Computed properties of Ti4TeSe3 (P-6m2)

This crystal was modelled from Ti4TeS3 (P-6m2; itself made from TiS by substitution) by replacing S by Se.

The geometry is from PBE (GPAW, 800 eV cutoff) under symmetry constraints. Values from PBE+U (VASP; U = 3 eV on Ti d) and the machine-learned potential SevenNet-0 follow a separate relaxation.

Computing times, on virtual CPUs of a shared server
Method | k-points | One run
PBE (GPAW) | 13×13×3 | 2.1 min on 4 CPUs
PBE+U (VASP) | 13×13×3 | not given
r2SCAN (VASP) | 13×13×3 | not given
SevenNet-0 | n/a | under 1 s on 1 CPU
One run is the wall time to compute the 8-atom cell from scratch, at fixed geometry with those k-points, plus any analysis of its bands, orbitals and charges, which differs between methods.

A machine-learned potential finds that this structure, once disturbed, distorts and gains at least 33 meV per atom. The density of states is a broadened average over interpolated bands, and can be 20% or more from the value at the Fermi level itself.

data_Ti4TeSe3
_symmetry_space_group_name_H-M 'P-6m2'
_symmetry_Int_Tables_number 187
_cell_length_a 3.48
_cell_length_b 3.48
_cell_length_c 13.902
_cell_angle_alpha 90
_cell_angle_beta 90
_cell_angle_gamma 120
loop_
_atom_site_label
_atom_site_fract_x
_atom_site_fract_y
_atom_site_fract_z
Se1 0.3333 0.6667 0.2578
Se2 0.6667 0.3333 0.5
Ti1 0 0 0.3787
Ti2 0 0 0.1383
Te1 0.6667 0.3333 0

Property | PBE | PBE+U | SevenNet-0
Formation energy (eV/atom) | −0.958 | n/a | −0.982
Volume per atom (Å³) | 18.23 | 18.89 | 18.17
Bulk modulus (GPa) | n/a | n/a | 86
Density of states at E_F (states/eV per atom) | 0.66 | 0.61 | n/a
Shear modulus (GPa) | n/a | n/a | 45

It has no band gap in PBE, and the states at the Fermi level are mainly Ti d. Local-orbital PBE in the program SIESTA disagrees on the shear modulus, giving 67 GPa. The tight-binding model GFN1-xTB has no result, as it relaxes the parent to another structure.

At 0 K, local-orbital PBE in the program SIESTA finds no imaginary vibration at the zone centre, though SevenNet-0 finds it unstable, with imaginary vibration in a supercell of 32 atoms (down to 88i cm⁻¹).